Relaxed structures: CdZrF6

One point defect at a time was put into CdZrF6: Zr vacancy; Cd-on-Zr antisite; F interstitial. The perfect cell has 32 atoms. Its lattice was held, and the atoms relaxed.

CdZrF6 (Fm-3m), relaxed in r2SCAN:
{"group": "Fm-3m", "cell": {"a": 8.464}, "sites": [["Cd", "4a", 0, 0, 0], ["F", "24e", 0, 0, 0.2622], ["Zr", "4b", 0, 0, 0.5]]}

CdZrF6 (Fm-3m), relaxed in r2SCAN+D3(BJ):
{"group": "Fm-3m", "cell": {"a": 8.449}, "sites": [["Cd", "4a", 0, 0, 0], ["F", "24e", 0, 0, 0.262], ["Zr", "4b", 0, 0, 0.5]]}

A neutral Zr vacancy in CdZrF6 (Fm-3m), 32-atom cell, spin-polarized, relaxed in r2SCAN:
{"group": "Pm-3m", "cell": {"a": 8.464}, "sites": [["Cd", "1a", 0, 0, 0], ["Cd", "3c", 0, 0.5, 0.5], ["F", "6e", 0, 0, 0.2626], ["F", "6f", 0.238, 0.5, 0.5], ["F", "12h", 0, 0.2385, 0.5], ["Zr", "3d", 0, 0, 0.5]]}

A neutral Zr vacancy in CdZrF6 (Fm-3m), 32-atom cell, spin-polarized, relaxed in PBEsol:
{"group": "Pm-3m", "cell": {"a": 8.448}, "sites": [["Cd", "1a", 0, 0, 0], ["Cd", "3c", 0, 0.5, 0.5], ["F", "6e", 0, 0, 0.2628], ["F", "6f", 0.2368, 0.5, 0.5], ["F", "12h", 0, 0.238, 0.5], ["Zr", "3d", 0, 0, 0.5]]}

A neutral Zr vacancy in CdZrF6 (Fm-3m), 32-atom cell, spin-polarized, relaxed in r2SCAN+D3(BJ):
{"group": "Pm-3m", "cell": {"a": 8.449}, "sites": [["Cd", "1a", 0, 0, 0], ["Cd", "3c", 0, 0.5, 0.5], ["F", "6e", 0, 0, 0.2624], ["F", "6f", 0.2385, 0.5, 0.5], ["F", "12h", 0, 0.2387, 0.5], ["Zr", "3d", 0, 0, 0.5]]}

A neutral Cd-on-Zr antisite in CdZrF6 (Fm-3m), 32-atom cell, spin-polarized, relaxed in r2SCAN:
{"group": "Pm-3m", "cell": {"a": 8.464}, "sites": [["Cd", "1a", 0, 0, 0], ["Cd", "1b", 0.5, 0.5, 0.5], ["Cd", "3c", 0, 0.5, 0.5], ["F", "6e", 0, 0, 0.2624], ["F", "6f", 0.2535, 0.5, 0.5], ["F", "12h", 0, 0.2381, 0.5], ["Zr", "3d", 0, 0, 0.5]]}

A neutral Cd-on-Zr antisite in CdZrF6 (Fm-3m), 32-atom cell, spin-polarized, relaxed in PBEsol:
{"group": "Pm-3m", "cell": {"a": 8.448}, "sites": [["Cd", "1a", 0, 0, 0], ["Cd", "1b", 0.5, 0.5, 0.5], ["Cd", "3c", 0, 0.5, 0.5], ["F", "6e", 0, 0, 0.2626], ["F", "6f", 0.2517, 0.5, 0.5], ["F", "12h", 0, 0.2378, 0.5], ["Zr", "3d", 0, 0, 0.5]]}

A neutral Cd-on-Zr antisite in CdZrF6 (Fm-3m), 32-atom cell, spin-polarized, relaxed in r2SCAN+D3(BJ):
{"group": "Pm-3m", "cell": {"a": 8.449}, "sites": [["Cd", "1a", 0, 0, 0], ["Cd", "1b", 0.5, 0.5, 0.5], ["Cd", "3c", 0, 0.5, 0.5], ["F", "6e", 0, 0, 0.2622], ["F", "6f", 0.2535, 0.5, 0.5], ["F", "12h", 0, 0.2383, 0.5], ["Zr", "3d", 0, 0, 0.5]]}

A neutral F interstitial in CdZrF6 (Fm-3m), 32-atom cell, spin-polarized, relaxed in r2SCAN:
{"group": "P-43m", "cell": {"a": 8.464}, "sites": [["Cd", "4e", 0.2494, 0.2494, 0.7506], ["F", "1a", 0, 0, 0], ["F", "12i", 0.0125, 0.2517, 0.2517], ["F", "12i", 0.2504, 0.2504, 0.4882], ["Zr", "4e", 0.2504, 0.2504, 0.2504]]}

A neutral F interstitial in CdZrF6 (Fm-3m), 32-atom cell, spin-polarized, relaxed in PBEsol:
{"group": "P-43m", "cell": {"a": 8.448}, "sites": [["Cd", "4e", 0.2493, 0.2493, 0.7507], ["F", "1a", 0, 0, 0], ["F", "12i", 0.0128, 0.2521, 0.2521], ["F", "12i", 0.2505, 0.2505, 0.488], ["Zr", "4e", 0.2505, 0.2505, 0.2505]]}

A neutral F interstitial in CdZrF6 (Fm-3m), 32-atom cell, spin-polarized, relaxed in r2SCAN+D3(BJ):
{"group": "P-43m", "cell": {"a": 8.449}, "sites": [["Cd", "4e", 0.2493, 0.2493, 0.7507], ["F", "1a", 0, 0, 0], ["F", "12i", 0.0123, 0.2517, 0.2517], ["F", "12i", 0.2504, 0.2504, 0.4884], ["Zr", "4e", 0.2504, 0.2504, 0.2504]]}
